Relaxed structures: YbTe

In YbTe, every Yb atom was replaced by Cd or Ba. Each began in the structure of YbTe, and the atoms and the lattice relaxed within its symmetry.

YbTe (Fm-3m), relaxed in RPBE (ABINIT):
{"group": "Fm-3m", "cell": {"a": 6.393}, "sites": [["Te", "4a", 0, 0, 0], ["Yb", "4b", 0, 0, 0.5]]}

YbTe (Fm-3m), relaxed in MS2 (VASP):
{"group": "Fm-3m", "cell": {"a": 6.258}, "sites": [["Te", "4a", 0, 0, 0], ["Yb", "4b", 0, 0, 0.5]]}

BaTe (Fm-3m), relaxed in RPBE (ABINIT):
{"group": "Fm-3m", "cell": {"a": 7.182}, "sites": [["Ba", "4b", 0, 0, 0.5], ["Te", "4a", 0, 0, 0]]}

BaTe (Fm-3m), relaxed in MS2 (VASP):
{"group": "Fm-3m", "cell": {"a": 7.031}, "sites": [["Ba", "4b", 0, 0, 0.5], ["Te", "4a", 0, 0, 0]]}

CdTe (Fm-3m), held on the lattice of YbTe, relaxed in PBE (VASP):
{"group": "Fm-3m", "cell": {"a": 6.35}, "sites": [["Cd", "4b", 0, 0, 0.5], ["Te", "4a", 0, 0, 0]]}
